Relaxed structures: VWPt6

In VWPt6, every V atom was replaced by Ti or Ta. Each began in the structure of VWPt6, and the atoms and the lattice relaxed within its symmetry.

TiWPt6 (P-6m2), relaxed in PBEsol (our DFT code):
{"group": "P-6m2", "cell": {"a": 5.503, "c": 4.561}, "sites": [["Pt", "3j", 0.008, 0.504, 0], ["Pt", "3k", 0.3304, 0.1652, 0.5], ["Ti", "1a", 0, 0, 0], ["W", "1d", "1/3", "2/3", 0.5]]}

TiWPt6 (P-6m2), relaxed in LDA (VASP):
{"group": "P-6m2", "cell": {"a": 5.481, "c": 4.539}, "sites": [["Pt", "3j", 0.0077, 0.5038, 0], ["Pt", "3k", 0.3301, 0.1651, 0.5], ["Ti", "1a", 0, 0, 0], ["W", "1d", "1/3", "2/3", 0.5]]}

TiWPt6 (P-6m2), relaxed in HSE06 (our DFT code):
{"group": "P-6m2", "cell": {"a": 5.504, "c": 4.583}, "sites": [["Pt", "3j", 0.0087, 0.5044, 0], ["Pt", "3k", 0.3305, 0.1653, 0.5], ["Ti", "1a", 0, 0, 0], ["W", "1d", "1/3", "2/3", 0.5]]}

TaWPt6 (P-6m2), relaxed in PBEsol (our DFT code):
{"group": "P-6m2", "cell": {"a": 5.517, "c": 4.619}, "sites": [["Pt", "3j", 0.0096, 0.5048, 0], ["Pt", "3k", 0.3286, 0.1643, 0.5], ["Ta", "1a", 0, 0, 0], ["W", "1d", "1/3", "2/3", 0.5]]}

TaWPt6 (P-6m2), relaxed in LDA (VASP):
{"group": "P-6m2", "cell": {"a": 5.496, "c": 4.602}, "sites": [["Pt", "3j", 0.0094, 0.5047, 0], ["Pt", "3k", 0.3286, 0.1643, 0.5], ["Ta", "1a", 0, 0, 0], ["W", "1d", "1/3", "2/3", 0.5]]}

TaWPt6 (P-6m2), relaxed in mBEEF (VASP):
{"group": "P-6m2", "cell": {"a": 5.463, "c": 4.598}, "sites": [["Pt", "3j", 0.0098, 0.5049, 0], ["Pt", "3k", 0.3289, 0.1644, 0.5], ["Ta", "1a", 0, 0, 0], ["W", "1d", "1/3", "2/3", 0.5]]}

TaWPt6 (P-6m2), relaxed in SCAN (VASP):
{"group": "P-6m2", "cell": {"a": 5.466, "c": 4.615}, "sites": [["Pt", "3j", 0.0107, 0.5054, 0], ["Pt", "3k", 0.3285, 0.1643, 0.5], ["Ta", "1a", 0, 0, 0], ["W", "1d", "1/3", "2/3", 0.5]]}

TaWPt6 (P-6m2), relaxed in HSE06 (our DFT code):
{"group": "P-6m2", "cell": {"a": 5.516, "c": 4.645}, "sites": [["Pt", "3j", 0.0099, 0.505, 0], ["Pt", "3k", 0.3284, 0.1642, 0.5], ["Ta", "1a", 0, 0, 0], ["W", "1d", "1/3", "2/3", 0.5]]}

TaWPt6 (P-6m2), relaxed in HISS+SOC (our DFT code):
{"group": "P-6m2", "cell": {"a": 5.496, "c": 4.627}, "sites": [["Pt", "3j", 0.0096, 0.5048, 0], ["Pt", "3k", 0.3287, 0.1643, 0.5], ["Ta", "1a", 0, 0, 0], ["W", "1d", "1/3", "2/3", 0.5]]}

TaWPt6 (P-6m2), relaxed in vdW-DF (SIESTA):
{"group": "P-6m2", "cell": {"a": 5.644, "c": 4.726}, "sites": [["Pt", "3j", 0.0102, 0.5051, 0], ["Pt", "3k", 0.3273, 0.1637, 0.5], ["Ta", "1a", 0, 0, 0], ["W", "1d", "1/3", "2/3", 0.5]]}
